Relaxed structures: MgPbSnS3

One point defect at a time was put into MgPbSnS3: Mg vacancy; Pb-on-Sn antisite; Pb vacancy. The perfect cell has 24 atoms. Its lattice was held, and the atoms relaxed.

MgPbSnS3 (P3m1), relaxed in HSE06:
{"group": "P3m1", "cell": {"a": 3.995, "c": 9.959}, "sites": [["Mg", "1b", "1/3", "2/3", 0.3319], ["Pb", "1c", "2/3", "1/3", 0.6575], ["S", "1a", 0, 0, 0.4684], ["S", "1b", "1/3", "2/3", 0.8394], ["S", "1c", "2/3", "1/3", 0.1898], ["Sn", "1a", 0, 0, 0.013]]}

MgPbSnS3 (P3m1), relaxed in r2SCAN:
{"group": "P3m1", "cell": {"a": 3.995, "c": 9.994}, "sites": [["Mg", "1b", "1/3", "2/3", 0.6682], ["Pb", "1c", "2/3", "1/3", 0.3423], ["S", "1a", 0, 0, 0.5318], ["S", "1b", "1/3", "2/3", 0.1602], ["S", "1c", "2/3", "1/3", 0.8102], ["Sn", "1a", 0, 0, 0.9873]]}

MgPbSnS3 (P3m1), relaxed in r2SCAN+SOC:
{"group": "P3m1", "cell": {"a": 3.991, "c": 9.991}, "sites": [["Mg", "1b", "1/3", "2/3", 0.6676], ["Pb", "1c", "2/3", "1/3", 0.3417], ["S", "1a", 0, 0, 0.5326], ["S", "1b", "1/3", "2/3", 0.1598], ["S", "1c", "2/3", "1/3", 0.8109], ["Sn", "1a", 0, 0, 0.9874]]}

A neutral Mg vacancy in MgPbSnS3 (P3m1), 24-atom cell, relaxed in HSE06:
{"group": "P3m1", "cell": {"a": 7.99, "c": 9.959}, "sites": [["Mg", "3d", 0.0021, 0.5011, 0.67], ["Pb", "1c", "2/3", "1/3", 0.364], ["Pb", "3d", 0.1647, 0.3294, 0.3474], ["S", "1a", 0, 0, 0.1667], ["S", "1b", "1/3", "2/3", 0.5292], ["S", "1c", "2/3", "1/3", 0.8135], ["S", "3d", 0.0314, 0.5157, 0.1386], ["S", "3d", 0.1864, 0.3728, 0.8258], ["S", "3d", 0.3528, 0.1764, 0.5253], ["Sn", "1b", "1/3", "2/3", 0.9794], ["Sn", "3d", 0.3319, 0.1659, 0.9858]]}

A neutral Mg vacancy in MgPbSnS3 (P3m1), 24-atom cell, relaxed in PBEsol:
{"group": "P3m1", "cell": {"a": 7.933, "c": 9.865}, "sites": [["Mg", "3d", 0.5001, 0.0001, 0.6692], ["Pb", "1c", "2/3", "1/3", 0.3591], ["Pb", "3d", 0.1646, 0.3293, 0.3473], ["S", "1a", 0, 0, 0.1621], ["S", "1b", "1/3", "2/3", 0.5288], ["S", "1c", "2/3", "1/3", 0.812], ["S", "3d", 0.027, 0.5135, 0.1429], ["S", "3d", 0.1846, 0.3693, 0.8251], ["S", "3d", 0.3507, 0.1753, 0.5253], ["Sn", "1b", "1/3", "2/3", 0.9813], ["Sn", "3d", 0.3313, 0.1656, 0.9861]]}

A neutral Mg vacancy in MgPbSnS3 (P3m1), 24-atom cell, relaxed in r2SCAN:
{"group": "P3m1", "cell": {"a": 7.989, "c": 9.994}, "sites": [["Mg", "3d", 0.0015, 0.5007, 0.6701], ["Pb", "1c", "2/3", "1/3", 0.3634], ["Pb", "3d", 0.1646, 0.3293, 0.3475], ["S", "1a", 0, 0, 0.1653], ["S", "1b", "1/3", "2/3", 0.5295], ["S", "1c", "2/3", "1/3", 0.8125], ["S", "3d", 0.0297, 0.5149, 0.1393], ["S", "3d", 0.1857, 0.3714, 0.8251], ["S", "3d", 0.3516, 0.1758, 0.5257], ["Sn", "1b", "1/3", "2/3", 0.9796], ["Sn", "3d", 0.3314, 0.1657, 0.986]]}

A neutral Mg vacancy in MgPbSnS3 (P3m1), 24-atom cell, relaxed in r2SCAN+SOC:
{"group": "P3m1", "cell": {"a": 7.982, "c": 9.991}, "sites": [["Mg", "3d", 0.0029, 0.5014, 0.67], ["Pb", "1c", "2/3", "1/3", 0.3661], ["Pb", "3d", 0.1645, 0.3291, 0.3466], ["S", "1a", 0, 0, 0.1656], ["S", "1b", "1/3", "2/3", 0.5297], ["S", "1c", "2/3", "1/3", 0.8137], ["S", "3d", 0.0297, 0.5148, 0.1383], ["S", "3d", 0.1855, 0.371, 0.8246], ["S", "3d", 0.3516, 0.1758, 0.5267], ["Sn", "1b", "1/3", "2/3", 0.979], ["Sn", "3d", 0.3318, 0.1659, 0.9862]]}

A neutral Pb-on-Sn antisite in MgPbSnS3 (P3m1), 24-atom cell, relaxed in HSE06:
{"group": "P3m1", "cell": {"a": 7.99, "c": 9.959}, "sites": [["Mg", "1c", "2/3", "1/3", 0.6684], ["Mg", "3d", 0.1669, 0.3338, 0.6679], ["Pb", "1a", 0, 0, 0.9865], ["Pb", "1b", "1/3", "2/3", 0.3454], ["Pb", "3d", 0.3335, 0.1668, 0.3429], ["S", "1a", 0, 0, 0.5311], ["S", "1b", "1/3", "2/3", 0.8097], ["S", "1c", "2/3", "1/3", 0.1601], ["S", "3d", 0.1687, 0.3375, 0.1627], ["S", "3d", 0.3367, 0.1683, 0.8076], ["S", "3d", 0.5002, 0.0003, 0.5309], ["Sn", "3d", 0.0002, 0.5001, 0.9876]]}

A neutral Pb-on-Sn antisite in MgPbSnS3 (P3m1), 24-atom cell, relaxed in PBEsol:
{"group": "P3m1", "cell": {"a": 7.933, "c": 9.865}, "sites": [["Mg", "1c", "2/3", "1/3", 0.6682], ["Mg", "3d", 0.1668, 0.3335, 0.6682], ["Pb", "1a", 0, 0, 0.9875], ["Pb", "1b", "1/3", "2/3", 0.3457], ["Pb", "3d", 0.3336, 0.1668, 0.3423], ["S", "1a", 0, 0, 0.5308], ["S", "1b", "1/3", "2/3", 0.8102], ["S", "1c", "2/3", "1/3", 0.1593], ["S", "3d", 0.1691, 0.3382, 0.1622], ["S", "3d", 0.3368, 0.1684, 0.8081], ["S", "3d", 0.5003, 0.0005, 0.5308], ["Sn", "3d", 0.0002, 0.5001, 0.9879]]}

A neutral Pb-on-Sn antisite in MgPbSnS3 (P3m1), 24-atom cell, relaxed in r2SCAN:
{"group": "P3m1", "cell": {"a": 7.989, "c": 9.994}, "sites": [["Mg", "1a", 0, 0, 0.6684], ["Mg", "3d", 0.5002, 0.0004, 0.6679], ["Pb", "1b", "1/3", "2/3", 0.9868], ["Pb", "1c", "2/3", "1/3", 0.3455], ["Pb", "3d", 0.1666, 0.3331, 0.3426], ["S", "1a", 0, 0, 0.1595], ["S", "1b", "1/3", "2/3", 0.5313], ["S", "1c", "2/3", "1/3", 0.8096], ["S", "3d", 0.1649, 0.3299, 0.8075], ["S", "3d", 0.333, 0.1665, 0.5313], ["S", "3d", 0.5022, 0.0044, 0.1624], ["Sn", "3d", 0.3336, 0.1668, 0.9878]]}

A neutral Pb-on-Sn antisite in MgPbSnS3 (P3m1), 24-atom cell, relaxed in r2SCAN+SOC:
{"group": "P3m1", "cell": {"a": 7.982, "c": 9.991}, "sites": [["Mg", "1c", "2/3", "1/3", 0.6679], ["Mg", "3d", 0.1668, 0.3335, 0.6676], ["Pb", "1a", 0, 0, 0.9874], ["Pb", "1b", "1/3", "2/3", 0.3456], ["Pb", "3d", 0.3335, 0.1668, 0.342], ["S", "1a", 0, 0, 0.5319], ["S", "1b", "1/3", "2/3", 0.8101], ["S", "1c", "2/3", "1/3", 0.1589], ["S", "3d", 0.1691, 0.3381, 0.1622], ["S", "3d", 0.3371, 0.1686, 0.8079], ["S", "3d", 0.5001, 0.0002, 0.5318], ["Sn", "3d", 0.0002, 0.5001, 0.9878]]}

A neutral Pb vacancy in MgPbSnS3 (P3m1), 24-atom cell, relaxed in HSE06:
{"group": "P3m1", "cell": {"a": 7.99, "c": 9.959}, "sites": [["Mg", "1b", "1/3", "2/3", 0.6464], ["Mg", "3d", 0.3296, 0.1648, 0.667], ["Pb", "3d", 0.0026, 0.5013, 0.3493], ["S", "1a", 0, 0, 0.8152], ["S", "1b", "1/3", "2/3", 0.1681], ["S", "1c", "2/3", "1/3", 0.5282], ["S", "3d", 0.1712, 0.3425, 0.54], ["S", "3d", 0.3653, 0.1827, 0.1366], ["S", "3d", 0.5184, 0.0367, 0.8213], ["Sn", "1c", "2/3", "1/3", 0.9826], ["Sn", "3d", 0.1656, 0.3313, 0.9917]]}

A neutral Pb vacancy in MgPbSnS3 (P3m1), 24-atom cell, relaxed in PBEsol:
{"group": "P3m1", "cell": {"a": 7.933, "c": 9.865}, "sites": [["Mg", "1b", "1/3", "2/3", 0.6543], ["Mg", "3d", 0.3274, 0.1637, 0.6649], ["Pb", "3d", 0.003, 0.5015, 0.3483], ["S", "1a", 0, 0, 0.8141], ["S", "1b", "1/3", "2/3", 0.1635], ["S", "1c", "2/3", "1/3", 0.5289], ["S", "3d", 0.171, 0.342, 0.5385], ["S", "3d", 0.3603, 0.1801, 0.1412], ["S", "3d", 0.5151, 0.0302, 0.8196], ["Sn", "1c", "2/3", "1/3", 0.986], ["Sn", "3d", 0.1658, 0.3316, 0.991]]}

A neutral Pb vacancy in MgPbSnS3 (P3m1), 24-atom cell, relaxed in r2SCAN:
{"group": "P3m1", "cell": {"a": 7.989, "c": 9.994}, "sites": [["Mg", "1b", "1/3", "2/3", 0.6495], ["Mg", "3d", 0.3282, 0.1641, 0.6666], ["Pb", "3d", 0.0026, 0.5013, 0.3495], ["S", "1a", 0, 0, 0.8148], ["S", "1b", "1/3", "2/3", 0.1672], ["S", "1c", "2/3", "1/3", 0.5286], ["S", "3d", 0.1711, 0.3423, 0.5395], ["S", "3d", 0.3626, 0.1813, 0.1375], ["S", "3d", 0.5171, 0.0341, 0.8197], ["Sn", "1c", "2/3", "1/3", 0.9822], ["Sn", "3d", 0.1657, 0.3315, 0.9924]]}

A neutral Pb vacancy in MgPbSnS3 (P3m1), 24-atom cell, relaxed in r2SCAN+SOC:
{"group": "P3m1", "cell": {"a": 7.982, "c": 9.991}, "sites": [["Mg", "1b", "1/3", "2/3", 0.6504], ["Mg", "3d", 0.3287, 0.1644, 0.6666], ["Pb", "3d", 0.0031, 0.5016, 0.3499], ["S", "1a", 0, 0, 0.8151], ["S", "1b", "1/3", "2/3", 0.1672], ["S", "1c", "2/3", "1/3", 0.529], ["S", "3d", 0.1711, 0.3423, 0.5395], ["S", "3d", 0.3619, 0.181, 0.1368], ["S", "3d", 0.5169, 0.0337, 0.8191], ["Sn", "1c", "2/3", "1/3", 0.9818], ["Sn", "3d", 0.1657, 0.3314, 0.9928]]}
